Computed properties of Pd2Sn2Te5Se3 (P1)

This crystal was built from PdSnSe4 (P-1) by relaxing it anew from a structure of space group P21/c, then replacing 62.5% of the Se by Te in an ordered pattern.

Our DFT code relaxed the cell in PBEsol, with our DFT code's soft PAW datasets, plane waves to 420 eV, Gaussian smearing of 0.1 eV. That geometry also served for the hybrid HSE06 (VASP).

Computing times, on virtual CPUs of a shared AMD EPYC server
Method | k-points | One run
PBEsol (our DFT code) | 5×5×5 | 3.7 min on 1 CPU
r2SCAN (VASP) | 5×5×5 | not given
MS-B86bl (VASP) | 5×5×5 | not given
HSE06 (VASP) | 6×6×6 | not given
One run is the wall time to compute the 12-atom cell from scratch, at fixed geometry with those k-points, plus any analysis of its bands, orbitals and charges, which differs between methods. HSE06 (VASP) takes its exact exchange from every second k-point along each axis.

HSE06 tends to make a metal's bands too wide and its moments too large, so a GGA is often nearer to measurement. The density of states is a broadened average over interpolated bands, and can be 20% or more from the value at the Fermi level itself.

Property | Method and value
Formation energy (eV/atom) | PBEsol gives −0.186
Volume per atom (Å³) | PBEsol gives 26.23
Density of states within 0.4 eV of E_F (states/eV per atom) | PBEsol gives 0.51, HSE06 gives 0.40

It has no band gap in PBEsol. It has none in HSE06 either. The hybrid HSE06 in our DFT code has no result, as it relaxes the crystal to another structure. The machine-learned potential PET-MAD-S 1.6 has no result, as it relaxes the crystal to another structure.

Its PBEsol energy of mixing from PdSnSe4 and PdSnTe4 in the P21/c structure is +12 meV/atom.

The crystal is triclinic (P1). Its primitive cell in extended XYZ format, in Å:
12
Lattice="7.0956 -0.0649 -0.2049 -0.0657 6.5627 -0.047 -0.2977 -0.049 6.7694" pbc="T T T"
Se 0.226 4.061 5.949
Se 6.382 0.727 4.034
Se 4.547 6.067 0.48
Te 6.341 2.322 0.578
Te 0.467 5.672 2.503
Te 2.231 0.46 5.985
Te 4.458 3.784 3.977
Te 2.268 2.656 2.619
Pd 6.885 3.133 3.164
Pd 6.717 6.371 6.5
Sn 3.351 3.409 -0.114
Sn 3.616 -0.033 3.226